Crystal record: PbCd5S2Se4 (Cm)

The starting structure is that of CdSe (F-43m), with 1/6 of the Cd replaced by Pb and 1/3 of the Se replaced by S in one ordered arrangement.

Structure relaxed by r2SCAN in the program VASP. Also run on that structure: the hybrid PBE0 (VASP). Relaxed separately: PBEsol (VASP).

Computing times, on virtual CPUs of a shared server
Method | k-points | One run
r2SCAN (VASP) | 6×3×6 | not given
r2SCAN (GPAW) | 6×3×6 | 25 min on 8 CPUs
PBEsol (VASP) | 6×3×6 | not given
GLLB-SC (GPAW) | 6×3×6 | 4.3 min on 4 CPUs
PBE0 (VASP) | 3×2×3 | not given
One run is the wall time to compute the 12-atom cell from scratch, at fixed geometry with those k-points, plus any analysis of its bands, orbitals and charges, which differs between methods.

The PBE0 k-mesh misses a band edge, which was reached by a step of 0.08 eV along the r2SCAN bands. Spin-orbit coupling is left out of the properties listed below, though the crystal holds Pb. The formation energy's elemental references include the S8 molecule.

Property | r2SCAN | PBE0 | PBEsol
Band gap (eV) | 1.11 | 2.17 | 0.69
Formation energy (eV/atom) | −0.694 | n/a | −0.511
Volume per atom (Å³) | 29.12 | n/a | 28.49
Harmonic-mean electron mass (m_e) | 0.221 | n/a | 0.202

In r2SCAN the gap is indirect; the valence edge is mainly Se p and S p; the conduction edge is mainly Cd s and Se s.

At 0 K, the machine-learned potential MACE-MPA-0 finds it unstable against strain.

data_PbCd5S2Se4
_symmetry_space_group_name_H-M 'Cm'
_symmetry_Int_Tables_number 8
_cell_length_a 18.843
_cell_length_b 4.307
_cell_length_c 8.752
_cell_angle_alpha 90
_cell_angle_beta 100.31
_cell_angle_gamma 90
loop_
_atom_site_label
_atom_site_fract_x
_atom_site_fract_y
_atom_site_fract_z
S1 0.0863 0 0.7921
S2 0.4319 0 0.4997
Se1 0.4186 0 0.9508
Se2 0.7501 0 0.6047
Se3 0.0772 0 0.2909
Se4 0.7362 0 0.0944
Cd1 0.0046 0 0.9966
Cd2 0.3358 0 0.6673
Cd3 0.6602 0 0.8072
Cd4 0.6611 0 0.3246
Cd5 0.0033 0 0.5277
Pb1 0.3347 0 0.1939